Relaxed structures: VPd2Au

A uniaxial stress strained VPd2Au along [100]. Positive strain is tensile. The atoms and the rest of the lattice relaxed, so that the only stress is the imposed one.

VPd2Au (P4/mmm), relaxed in TM (VASP):
{"group": "P4/mmm", "cell": {"a": 2.754, "c": 7.829}, "sites": [["Au", "1b", 0, 0, 0.5], ["Pd", "2h", 0.5, 0.5, 0.229], ["V", "1a", 0, 0, 0]]}

VPd2Au (P4/mmm), relaxed in HISS+SOC (our DFT code):
{"group": "P4/mmm", "cell": {"a": 2.747, "c": 7.999}, "sites": [["Au", "1b", 0, 0, 0.5], ["Pd", "2h", 0.5, 0.5, 0.2293], ["V", "1a", 0, 0, 0]]}

VPd2Au (P4/mmm), relaxed in rev-vdW-DF2 (CP2K):
{"group": "P4/mmm", "cell": {"a": 2.774, "c": 7.889}, "sites": [["Au", "1b", 0, 0, 0.5], ["Pd", "2h", 0.5, 0.5, 0.2267], ["V", "1a", 0, 0, 0]]}

VPd2Au (P4/mmm), -1.5% uniaxial strain along [100], relaxed in r2SCAN (our DFT code):
{"group": "Pmmm", "cell": {"a": 2.721, "b": 2.765, "c": 7.964}, "sites": [["Au", "1c", 0, 0, 0.5], ["Pd", "2t", 0.5, 0.5, 0.2258], ["V", "1a", 0, 0, 0]]}

VPd2Au (P4/mmm), -1.5% uniaxial strain along [100], relaxed in PBEsol (our DFT code):
{"group": "Pmmm", "cell": {"a": 2.704, "b": 2.748, "c": 7.863}, "sites": [["Au", "1c", 0, 0, 0.5], ["Pd", "2t", 0.5, 0.5, 0.2273], ["V", "1a", 0, 0, 0]]}

VPd2Au (P4/mmm), -1.5% uniaxial strain along [100], relaxed in TM (VASP):
{"group": "Pmmm", "cell": {"a": 2.713, "b": 2.755, "c": 7.902}, "sites": [["Au", "1c", 0, 0, 0.5], ["Pd", "2t", 0.5, 0.5, 0.229], ["V", "1a", 0, 0, 0]]}

VPd2Au (P4/mmm), -1.5% uniaxial strain along [100], relaxed in HSE06 (our DFT code):
{"group": "Pmmm", "cell": {"a": 2.718, "b": 2.769, "c": 7.959}, "sites": [["Au", "1c", 0, 0, 0.5], ["Pd", "2t", 0.5, 0.5, 0.2261], ["V", "1a", 0, 0, 0]]}

VPd2Au (P4/mmm), -1.5% uniaxial strain along [100], relaxed in HISS+SOC (our DFT code):
{"group": "Pmmm", "cell": {"a": 2.706, "b": 2.761, "c": 8.029}, "sites": [["Au", "1c", 0, 0, 0.5], ["Pd", "2t", 0.5, 0.5, 0.2292], ["V", "1a", 0, 0, 0]]}

VPd2Au (P4/mmm), -0.75% uniaxial strain along [100], relaxed in r2SCAN (our DFT code):
{"group": "Pmmm", "cell": {"a": 2.742, "b": 2.764, "c": 7.93}, "sites": [["Au", "1c", 0, 0, 0.5], ["Pd", "2t", 0.5, 0.5, 0.2258], ["V", "1a", 0, 0, 0]]}

VPd2Au (P4/mmm), -0.75% uniaxial strain along [100], relaxed in PBEsol (our DFT code):
{"group": "Pmmm", "cell": {"a": 2.725, "b": 2.747, "c": 7.831}, "sites": [["Au", "1c", 0, 0, 0.5], ["Pd", "2t", 0.5, 0.5, 0.2274], ["V", "1a", 0, 0, 0]]}

VPd2Au (P4/mmm), -0.75% uniaxial strain along [100], relaxed in TM (VASP):
{"group": "Pmmm", "cell": {"a": 2.734, "b": 2.754, "c": 7.868}, "sites": [["Au", "1c", 0, 0, 0.5], ["Pd", "2t", 0.5, 0.5, 0.229], ["V", "1a", 0, 0, 0]]}

VPd2Au (P4/mmm), -0.75% uniaxial strain along [100], relaxed in HSE06 (our DFT code):
{"group": "Pmmm", "cell": {"a": 2.739, "b": 2.763, "c": 7.917}, "sites": [["Au", "1c", 0, 0, 0.5], ["Pd", "2t", 0.5, 0.5, 0.2257], ["V", "1a", 0, 0, 0]]}

VPd2Au (P4/mmm), -0.75% uniaxial strain along [100], relaxed in HISS+SOC (our DFT code):
{"group": "Pmmm", "cell": {"a": 2.727, "b": 2.754, "c": 8.014}, "sites": [["Au", "1c", 0, 0, 0.5], ["Pd", "2t", 0.5, 0.5, 0.2293], ["V", "1a", 0, 0, 0]]}

VPd2Au (P4/mmm), +0.75% uniaxial strain along [100], relaxed in r2SCAN (our DFT code):
{"group": "Pmmm", "cell": {"a": 2.761, "b": 2.783, "c": 7.864}, "sites": [["Au", "1c", 0, 0, 0.5], ["Pd", "2t", 0.5, 0.5, 0.2259], ["V", "1a", 0, 0, 0]]}

VPd2Au (P4/mmm), +0.75% uniaxial strain along [100], relaxed in PBEsol (our DFT code):
{"group": "Pmmm", "cell": {"a": 2.744, "b": 2.766, "c": 7.768}, "sites": [["Au", "1c", 0, 0, 0.5], ["Pd", "2t", 0.5, 0.5, 0.2275], ["V", "1a", 0, 0, 0]]}

VPd2Au (P4/mmm), +0.75% uniaxial strain along [100], relaxed in TM (VASP):
{"group": "Pmmm", "cell": {"a": 2.753, "b": 2.775, "c": 7.798}, "sites": [["Au", "1c", 0, 0, 0.5], ["Pd", "2t", 0.5, 0.5, 0.2291], ["V", "1a", 0, 0, 0]]}

VPd2Au (P4/mmm), +0.75% uniaxial strain along [100], relaxed in HSE06 (our DFT code):
{"group": "Pmmm", "cell": {"a": 2.757, "b": 2.78, "c": 7.834}, "sites": [["Au", "1c", 0, 0, 0.5], ["Pd", "2t", 0.5, 0.5, 0.2254], ["V", "1a", 0, 0, 0]]}

VPd2Au (P4/mmm), +0.75% uniaxial strain along [100], relaxed in HISS+SOC (our DFT code):
{"group": "Pmmm", "cell": {"a": 2.739, "b": 2.768, "c": 7.974}, "sites": [["Au", "1c", 0, 0, 0.5], ["Pd", "2t", 0.5, 0.5, 0.2294], ["V", "1a", 0, 0, 0]]}

VPd2Au (P4/mmm), +1.5% uniaxial strain along [100], relaxed in r2SCAN (our DFT code):
{"group": "Pmmm", "cell": {"a": 2.759, "b": 2.804, "c": 7.832}, "sites": [["Au", "1c", 0, 0, 0.5], ["Pd", "2t", 0.5, 0.5, 0.226], ["V", "1a", 0, 0, 0]]}

VPd2Au (P4/mmm), +1.5% uniaxial strain along [100], relaxed in PBEsol (our DFT code):
{"group": "Pmmm", "cell": {"a": 2.742, "b": 2.787, "c": 7.737}, "sites": [["Au", "1c", 0, 0, 0.5], ["Pd", "2t", 0.5, 0.5, 0.2275], ["V", "1a", 0, 0, 0]]}

VPd2Au (P4/mmm), +1.5% uniaxial strain along [100], relaxed in TM (VASP):
{"group": "Pmmm", "cell": {"a": 2.752, "b": 2.796, "c": 7.765}, "sites": [["Au", "1c", 0, 0, 0.5], ["Pd", "2t", 0.5, 0.5, 0.2291], ["V", "1a", 0, 0, 0]]}

VPd2Au (P4/mmm), +1.5% uniaxial strain along [100], relaxed in HSE06 (our DFT code):
{"group": "Pmmm", "cell": {"a": 2.754, "b": 2.801, "c": 7.801}, "sites": [["Au", "1c", 0, 0, 0.5], ["Pd", "2t", 0.5, 0.5, 0.2254], ["V", "1a", 0, 0, 0]]}

VPd2Au (P4/mmm), +1.5% uniaxial strain along [100], relaxed in HISS+SOC (our DFT code):
{"group": "Pmmm", "cell": {"a": 2.735, "b": 2.789, "c": 7.944}, "sites": [["Au", "1c", 0, 0, 0.5], ["Pd", "2t", 0.5, 0.5, 0.2296], ["V", "1a", 0, 0, 0]]}

VPd2Au (P4/mmm), +1.5% uniaxial strain along [100], relaxed in rev-vdW-DF2 (CP2K):
{"group": "Pmmm", "cell": {"a": 2.77, "b": 2.816, "c": 7.828}, "sites": [["Au", "1c", 0, 0, 0.5], ["Pd", "2t", 0.5, 0.5, 0.2268], ["V", "1a", 0, 0, 0]]}

VPd2Au (P4/mmm), +1.5% uniaxial strain along [100], other dimensions held, relaxed in r2SCAN (our DFT code):
{"group": "Pmmm", "cell": {"a": 2.762, "b": 2.804, "c": 7.897}, "sites": [["Au", "1c", 0, 0, 0.5], ["Pd", "2t", 0.5, 0.5, 0.2254], ["V", "1a", 0, 0, 0]]}

VPd2Au (P4/mmm), +1.5% uniaxial strain along [100], other dimensions held, relaxed in PBEsol (our DFT code):
{"group": "Pmmm", "cell": {"a": 2.746, "b": 2.787, "c": 7.798}, "sites": [["Au", "1c", 0, 0, 0.5], ["Pd", "2t", 0.5, 0.5, 0.227], ["V", "1a", 0, 0, 0]]}

VPd2Au (P4/mmm), +1.5% uniaxial strain along [100], other dimensions held, relaxed in TM (VASP):
{"group": "Pmmm", "cell": {"a": 2.755, "b": 2.796, "c": 7.829}, "sites": [["Au", "1c", 0, 0, 0.5], ["Pd", "2t", 0.5, 0.5, 0.2287], ["V", "1a", 0, 0, 0]]}

VPd2Au (P4/mmm), +1.5% uniaxial strain along [100], other dimensions held, relaxed in HSE06 (our DFT code):
{"group": "Pmmm", "cell": {"a": 2.76, "b": 2.801, "c": 7.873}, "sites": [["Au", "1c", 0, 0, 0.5], ["Pd", "2t", 0.5, 0.5, 0.2248], ["V", "1a", 0, 0, 0]]}

VPd2Au (P4/mmm), +1.5% uniaxial strain along [100], other dimensions held, relaxed in HISS+SOC (our DFT code):
{"group": "Pmmm", "cell": {"a": 2.748, "b": 2.789, "c": 7.997}, "sites": [["Au", "1c", 0, 0, 0.5], ["Pd", "2t", 0.5, 0.5, 0.229], ["V", "1a", 0, 0, 0]]}
